Relaxed structures: TiPdSi

Films of TiPdSi with (110) faces were cut to different thicknesses. Each has the bulk's composition, and bare surfaces. The in-plane lattice was held at the bulk's, and all atoms relaxed.

The (110) surface of TiPdSi (Pnma), 4.8 Å film, relaxed in r2SCAN:
18
Lattice="7.3726 0 0 0 7.3877 0 0 0 17.635" pbc="T T F"
Si 2.742 6.486 7.012
Si 6.619 1 7.199
Ti 0.341 6.094 7.233
Pd 6.972 3.417 7.359
Pd 2.271 4.202 7.594
Ti 1.669 1.283 8.04
Pd 4.496 0.272 8.074
Si 4.014 2.645 8.131
Ti 4.89 5.061 8.11
Ti 6.347 2.327 9.525
Si 7.224 4.743 9.504
Ti 2.195 6.105 9.596
Pd 6.741 7.116 9.561
Pd 1.593 3.186 10.041
Pd 4.265 3.97 10.276
Ti 3.524 1.294 10.402
Si 4.618 6.388 10.436
Si 1.123 0.902 10.623

The (110) surface of TiPdSi (Pnma), 4.8 Å film, relaxed in PBEsol:
18
Lattice="7.3191 0 0 0 7.3587 0 0 0 17.635" pbc="T T F"
Si 2.695 6.453 7.021
Si 6.571 0.999 7.213
Ti 0.306 6.037 7.278
Pd 6.888 3.405 7.413
Pd 2.24 4.17 7.599
Ti 1.665 1.282 8.037
Pd 4.459 0.265 8.072
Si 4.031 2.636 8.067
Ti 4.837 5.062 8.075
Ti 6.319 2.297 9.56
Si 7.125 4.723 9.568
Ti 2.172 6.077 9.598
Pd 6.696 7.093 9.563
Pd 1.597 3.189 10.036
Pd 4.267 3.954 10.222
Ti 3.531 1.322 10.357
Si 4.585 6.36 10.422
Si 1.142 0.906 10.614

The (110) surface of TiPdSi (Pnma), 6.4 Å film, relaxed in r2SCAN:
24
Lattice="7.3726 0 0 0 7.3877 0 0 0 19.2444" pbc="T T F"
Ti 0.483 6.181 6.788
Pd 7.107 3.204 7.01
Si 2.893 6.504 7.1
Si 6.521 0.909 7.159
Pd 2.299 4.24 7.583
Ti 1.637 1.234 7.993
Ti 4.946 5.036 8.337
Pd 4.409 0.389 8.374
Si 3.831 2.741 8.609
Si 0.124 4.61 8.801
Pd 6.865 6.917 9.185
Ti 6.246 2.362 9.507
Ti 2.271 6.056 9.738
Pd 1.652 3.223 10.06
Si 1.02 0.916 10.444
Si 4.687 6.435 10.635
Ti 3.571 1.342 10.907
Pd 4.108 4.083 10.87
Ti 6.88 4.928 11.251
Pd 6.218 0.546 11.662
Si 5.624 2.81 12.145
Si 1.996 4.603 12.085
Pd 1.41 6.898 12.235
Ti 0.662 2.487 12.456

The (110) surface of TiPdSi (Pnma), 6.4 Å film, relaxed in PBEsol:
24
Lattice="7.3191 0 0 0 7.3587 0 0 0 19.2444" pbc="T T F"
Ti 0.45 6.138 6.8
Pd 7.035 3.183 7.04
Si 2.855 6.481 7.116
Si 6.436 0.9 7.176
Pd 2.27 4.217 7.577
Ti 1.608 1.24 7.986
Ti 4.906 5.028 8.34
Pd 4.359 0.382 8.405
Si 3.806 2.73 8.593
Si 0.119 4.602 8.816
Pd 6.809 6.902 9.193
Ti 6.207 2.35 9.517
Ti 2.248 6.029 9.727
Pd 1.647 3.223 10.051
Si 1.017 0.923 10.429
Si 4.649 6.409 10.651
Pd 4.096 4.061 10.839
Ti 3.55 1.348 10.905
Ti 6.848 4.919 11.258
Pd 6.185 0.538 11.668
Si 5.601 2.802 12.128
Si 2.019 4.579 12.068
Pd 1.421 6.863 12.204
Ti 0.686 2.459 12.445

The (110) surface of TiPdSi (Pnma), 8.0 Å film, relaxed in r2SCAN:
30
Lattice="7.3726 0 0 0 7.3877 0 0 0 20.8538" pbc="T T F"
Ti 0.481 6.13 6.759
Pd 7.101 3.234 7.017
Si 6.581 0.905 7.133
Si 2.868 6.498 7.127
Pd 2.295 4.225 7.62
Ti 1.668 1.28 8.01
Ti 4.983 4.995 8.211
Pd 4.435 0.409 8.325
Si 3.831 2.723 8.649
Si 0.147 4.605 8.849
Pd 6.908 6.917 9.17
Ti 6.254 2.356 9.489
Ti 2.279 6.084 9.767
Pd 1.634 3.227 10.143
Si 4.769 6.493 10.376
Si 1.028 0.895 10.478
Pd 4.163 4.161 10.711
Ti 3.518 1.304 11.087
Ti 6.915 5.031 11.365
Pd 6.261 0.471 11.684
Si 5.65 2.783 12.005
Si 1.966 4.665 12.204
Pd 1.362 6.978 12.529
Ti 0.814 2.393 12.643
Ti 4.13 6.108 12.844
Pd 3.502 3.163 13.234
Si 2.929 0.889 13.727
Si 6.589 6.482 13.721
Pd 6.069 4.154 13.837
Ti 5.316 1.258 14.095

The (110) surface of TiPdSi (Pnma), 8.0 Å film, relaxed in PBEsol:
30
Lattice="7.3191 0 0 0 7.3587 0 0 0 20.8538" pbc="T T F"
Ti 0.447 6.079 6.77
Pd 7.035 3.214 7.048
Si 6.505 0.898 7.159
Si 2.821 6.467 7.16
Pd 2.264 4.197 7.627
Ti 1.647 1.285 8.012
Ti 4.942 4.982 8.214
Pd 4.389 0.401 8.342
Si 3.805 2.711 8.64
Si 0.143 4.594 8.866
Pd 6.859 6.902 9.177
Ti 6.213 2.349 9.501
Ti 2.255 6.05 9.785
Pd 1.625 3.224 10.154
Si 4.735 6.459 10.374
Si 1.02 0.899 10.48
Pd 4.13 4.135 10.7
Ti 3.5 1.308 11.068
Ti 6.861 5.01 11.353
Pd 6.215 0.457 11.677
Si 5.612 2.764 11.988
Si 1.95 4.648 12.213
Pd 1.366 6.957 12.512
Ti 0.814 2.377 12.64
Ti 4.108 6.074 12.841
Pd 3.491 3.162 13.227
Si 2.934 0.892 13.694
Si 6.569 6.461 13.694
Pd 6.039 4.145 13.806
Ti 5.308 1.28 14.084

The (110) surface of TiPdSi (Pnma), 9.7 Å film, relaxed in r2SCAN:
36
Lattice="7.3726 0 0 0 7.3877 0 0 0 22.4632" pbc="T T F"
Ti 0.471 6.145 6.779
Pd 7.069 3.252 7.015
Si 6.566 0.92 7.13
Si 2.876 6.502 7.089
Pd 2.282 4.23 7.614
Ti 1.661 1.253 8.019
Ti 4.978 5.006 8.175
Pd 4.422 0.409 8.324
Si 3.828 2.731 8.652
Si 0.116 4.614 8.86
Pd 6.89 6.926 9.174
Ti 6.252 2.342 9.49
Ti 2.277 6.094 9.713
Pd 1.627 3.209 10.099
Si 4.778 6.478 10.405
Si 1.018 0.915 10.471
Pd 4.176 4.149 10.732
Ti 3.539 1.315 11.079
Ti 6.91 5.009 11.385
Pd 6.273 0.456 11.732
Si 2.059 4.609 11.992
Si 5.672 2.784 12.059
Pd 1.45 6.903 12.364
Ti 0.8 2.4 12.75
Ti 4.198 6.035 12.973
Pd 3.559 3.233 13.289
Si 2.961 0.92 13.604
Si 6.622 6.425 13.812
Pd 6.027 4.103 14.139
Ti 5.472 1.312 14.288
Ti 1.416 4.946 14.445
Pd 0.795 0.536 14.849
Si 3.884 4.614 15.334
Si 0.201 2.808 15.374
Pd 3.38 6.946 15.449
Ti 2.606 2.451 15.684

The (110) surface of TiPdSi (Pnma), 9.7 Å film, relaxed in PBEsol:
36
Lattice="7.3191 0 0 0 7.3587 0 0 0 22.4632" pbc="T T F"
Ti 0.442 6.095 6.801
Pd 7.022 3.22 7.058
Si 2.833 6.478 7.119
Si 6.485 0.906 7.16
Pd 2.257 4.208 7.625
Ti 1.633 1.259 8.024
Ti 4.932 5 8.189
Pd 4.373 0.402 8.354
Si 3.806 2.72 8.643
Si 0.107 4.606 8.883
Pd 6.837 6.914 9.193
Ti 6.213 2.332 9.511
Ti 2.25 6.07 9.726
Pd 1.617 3.204 10.101
Si 4.743 6.453 10.414
Si 1.01 0.919 10.48
Pd 4.15 4.129 10.717
Ti 3.516 1.313 11.07
Ti 6.858 4.993 11.394
Pd 6.224 0.449 11.746
Si 5.631 2.773 12.049
Si 2.044 4.599 11.984
Pd 1.438 6.883 12.363
Ti 0.805 2.391 12.738
Ti 4.161 6.012 12.952
Pd 3.537 3.235 13.27
Si 2.947 0.927 13.581
Si 6.567 6.399 13.82
Pd 6.001 4.081 14.109
Ti 5.442 1.321 14.275
Ti 1.421 4.938 14.439
Pd 0.798 0.529 14.838
Si 0.222 2.799 15.344
Si 3.889 4.586 15.303
Pd 3.352 6.9 15.406
Ti 2.612 2.416 15.663
